KLiTl2O2 (Cm)

KLiTl2O2 was built from KNaTl2O2 (Cm) by replacing Na by Li.

Method
Structure relaxed by r2SCAN in a DFT program. Relaxed separately: the hybrid HSE06, PBEsol and the machine-learned potential MACE-MPA-0.

Computing times, on virtual CPUs of a shared AMD EPYC server
Method | k-points | One run
r2SCAN | 7×7×4 | 64 s on 1 CPU
PBEsol | 7×7×4 | 50 s on 1 CPU
r2SCAN+D3(BJ)-ATM | 7×7×4 | 33 s on 1 CPU
DD-RSH-CAM | 4×4×3 | 65 s on 1 CPU
HSE06 | 5×5×3 | 75 s on 1 CPU
MACE-MPA-0 | n/a | under 1 s on 1 CPU
One run is the wall time to compute the 6-atom cell from scratch, at fixed geometry with those k-points, plus any analysis of its bands, orbitals and charges, which differs between methods. One run of DD-RSH-CAM leaves out the run for its permittivity. Semilocal runs correct the energies, forces and stresses of HSE06 for a coarse k-mesh, and a single run's time leaves them out.

Spin-orbit coupling is left out of the properties listed below, though the crystal holds Tl. The HSE06 k-mesh is coarse, which can put its gap about 0.05 eV off.

Properties
Property | Method and value
Band gap (eV) | r2SCAN gives 1.67, HSE06 gives 2.07, PBEsol gives 1.28
Formation energy (eV/atom) | r2SCAN gives −1.127, HSE06 gives −0.966, PBEsol gives −1.018, MACE-MPA-0 gives −1.107
Volume per atom (Å³) | r2SCAN gives 21.50, HSE06 gives 21.94, PBEsol gives 21.03, MACE-MPA-0 gives 22.04
Mean static permittivity | r2SCAN gives 9.9, PBEsol gives 10.5
Bulk modulus (GPa) | HSE06 gives 21, PBEsol gives 22, MACE-MPA-0 gives 22
Harmonic-mean electron mass (m_e) | r2SCAN gives 0.486, HSE06 gives 0.479, PBEsol gives 0.449
Harmonic-mean hole mass (m_e) | r2SCAN gives 1.56, HSE06 gives 1.38, PBEsol gives 1.57

In r2SCAN the gap is indirect; the valence edge is mainly O p and Tl s. The hybrid DD-RSH-CAM in a DFT program disagrees on the band gap, giving 2.66 eV.

Stability
At 0 K, r2SCAN finds no imaginary vibration at the zone centre.

Structure
The crystal is monoclinic (Cm). Its primitive cell in extended XYZ format, in Å:
6
Lattice="6.7028 -1.7184 0.3688 6.7028 1.7184 0.3688 -1.7111 0 5.505" pbc="T T T"
O 6.905 0 5.52
O 1.202 0 2.422
Li 8.657 0 1.959
K 13.331 0 0.775
Tl 6.176 0 3.295
Tl 1.89 0 4.754

K has 3 O at 2.66 to 2.71 Å.